Relaxed structures: WPtMo2S8

In WPtMo2S8, every W atom was replaced by Nb, Sn or Re. Each began in the structure of WPtMo2S8, and the atoms and the lattice relaxed within its symmetry.

WPtMo2S8 (P-6m2), relaxed in rVV10 (our DFT code):
{"group": "P-6m2", "cell": {"a": 3.259, "c": 24.701}, "sites": [["Mo", "2h", "1/3", "2/3", 0.2496], ["Pt", "1e", "2/3", "1/3", 0], ["S", "2h", "1/3", "2/3", 0.0639], ["S", "2h", "1/3", "2/3", 0.4365], ["S", "2i", "2/3", "1/3", 0.1863], ["S", "2i", "2/3", "1/3", 0.3129], ["W", "1f", "2/3", "1/3", 0.5]]}

WPtMo2S8 (P-6m2), relaxed in BEEF-vdW (VASP):
{"group": "P-6m2", "cell": {"a": 3.235, "c": 26.457}, "sites": [["Mo", "2h", "1/3", "2/3", 0.2503], ["Pt", "1e", "2/3", "1/3", 0], ["S", "2h", "1/3", "2/3", 0.0591], ["S", "2h", "1/3", "2/3", 0.4411], ["S", "2i", "2/3", "1/3", 0.1917], ["S", "2i", "2/3", "1/3", 0.309], ["W", "1f", "2/3", "1/3", 0.5]]}

NbPtMo2S8 (P-6m2), relaxed in rVV10 (our DFT code):
{"group": "P-6m2", "cell": {"a": 3.306, "c": 24.471}, "sites": [["Mo", "2h", "1/3", "2/3", 0.2485], ["Nb", "1f", "2/3", "1/3", 0.5], ["Pt", "1e", "2/3", "1/3", 0], ["S", "2h", "1/3", "2/3", 0.0631], ["S", "2h", "1/3", "2/3", 0.4347], ["S", "2i", "2/3", "1/3", 0.1853], ["S", "2i", "2/3", "1/3", 0.3118]]}

NbPtMo2S8 (P-6m2), relaxed in BEEF-vdW (VASP):
{"group": "P-6m2", "cell": {"a": 3.284, "c": 26.15}, "sites": [["Mo", "2h", "1/3", "2/3", 0.2501], ["Nb", "1f", "2/3", "1/3", 0.5], ["Pt", "1e", "2/3", "1/3", 0], ["S", "2h", "1/3", "2/3", 0.0586], ["S", "2h", "1/3", "2/3", 0.4394], ["S", "2i", "2/3", "1/3", 0.1914], ["S", "2i", "2/3", "1/3", 0.3089]]}

NbPtMo2S8 (P-6m2), relaxed in r2SCAN+D3(BJ) (our DFT code):
{"group": "P-6m2", "cell": {"a": 3.257, "c": 24.33}, "sites": [["Mo", "2h", "1/3", "2/3", 0.2485], ["Nb", "1f", "2/3", "1/3", 0.5], ["Pt", "1e", "2/3", "1/3", 0], ["S", "2h", "1/3", "2/3", 0.0619], ["S", "2h", "1/3", "2/3", 0.4352], ["S", "2i", "2/3", "1/3", 0.1858], ["S", "2i", "2/3", "1/3", 0.3112]]}

NbPtMo2S8 (P-6m2), relaxed in HSE06+D3(BJ) (our DFT code):
{"group": "P-6m2", "cell": {"a": 3.202, "c": 23.469}, "sites": [["Mo", "2h", "1/3", "2/3", 0.2481], ["Nb", "1f", "2/3", "1/3", 0.5], ["Pt", "1e", "2/3", "1/3", 0], ["S", "2h", "1/3", "2/3", 0.0642], ["S", "2h", "1/3", "2/3", 0.4329], ["S", "2i", "2/3", "1/3", 0.1834], ["S", "2i", "2/3", "1/3", 0.313]]}

SnPtMo2S8 (P-6m2), relaxed in BEEF-vdW (VASP) (doubtful: it relaxed to a cell whose proportions differ from the given one's by over 8%):
{"group": "P-6m2", "cell": {"a": 3.365, "c": 26.151}, "sites": [["Mo", "2h", "1/3", "2/3", 0.2472], ["Pt", "1e", "2/3", "1/3", 0], ["S", "2h", "1/3", "2/3", 0.0567], ["S", "2h", "1/3", "2/3", 0.4368], ["S", "2i", "2/3", "1/3", 0.1892], ["S", "2i", "2/3", "1/3", 0.3051], ["Sn", "1f", "2/3", "1/3", 0.5]]}

SnPtMo2S8 (P-6m2), relaxed in r2SCAN+D3(BJ) (our DFT code):
{"group": "P-6m2", "cell": {"a": 3.328, "c": 24.237}, "sites": [["Mo", "2h", "1/3", "2/3", 0.2469], ["Pt", "1e", "2/3", "1/3", 0], ["S", "2h", "1/3", "2/3", 0.0605], ["S", "2h", "1/3", "2/3", 0.4326], ["S", "2i", "2/3", "1/3", 0.1847], ["S", "2i", "2/3", "1/3", 0.3091], ["Sn", "1f", "2/3", "1/3", 0.5]]}

SnPtMo2S8 (P-6m2), relaxed in HSE06+D3(BJ) (our DFT code):
{"group": "P-6m2", "cell": {"a": 3.278, "c": 23.358}, "sites": [["Mo", "2h", "1/3", "2/3", 0.2465], ["Pt", "1e", "2/3", "1/3", 0], ["S", "2h", "1/3", "2/3", 0.0625], ["S", "2h", "1/3", "2/3", 0.4303], ["S", "2i", "2/3", "1/3", 0.1823], ["S", "2i", "2/3", "1/3", 0.3107], ["Sn", "1f", "2/3", "1/3", 0.5]]}

RePtMo2S8 (P-6m2), spin-polarized, unstable to distortion according to a learned potential, relaxed in BEEF-vdW (VASP):
{"group": "P-6m2", "cell": {"a": 3.265, "c": 26.013}, "sites": [["Mo", "2h", "1/3", "2/3", 0.2518], ["Pt", "1e", "2/3", "1/3", 0], ["Re", "1f", "2/3", "1/3", 0.5], ["S", "2h", "1/3", "2/3", 0.0595], ["S", "2h", "1/3", "2/3", 0.4429], ["S", "2i", "2/3", "1/3", 0.1924], ["S", "2i", "2/3", "1/3", 0.3111]]}

RePtMo2S8 (P-6m2), spin-polarized, unstable to distortion according to a learned potential, relaxed in r2SCAN+D3(BJ) (our DFT code):
{"group": "P-6m2", "cell": {"a": 3.231, "c": 24.226}, "sites": [["Mo", "2h", "1/3", "2/3", 0.2511], ["Pt", "1e", "2/3", "1/3", 0], ["Re", "1f", "2/3", "1/3", 0.5], ["S", "2h", "1/3", "2/3", 0.063], ["S", "2h", "1/3", "2/3", 0.4388], ["S", "2i", "2/3", "1/3", 0.1875], ["S", "2i", "2/3", "1/3", 0.3143]]}

RePtMo2S8 (P-6m2), spin-polarized, unstable to distortion according to a learned potential, relaxed in HSE06+D3(BJ) (our DFT code):
{"group": "P-6m2", "cell": {"a": 3.172, "c": 23.451}, "sites": [["Mo", "2h", "1/3", "2/3", 0.2514], ["Pt", "1e", "2/3", "1/3", 0], ["Re", "1f", "2/3", "1/3", 0.5], ["S", "2h", "1/3", "2/3", 0.0653], ["S", "2h", "1/3", "2/3", 0.4362], ["S", "2i", "2/3", "1/3", 0.186], ["S", "2i", "2/3", "1/3", 0.3167]]}
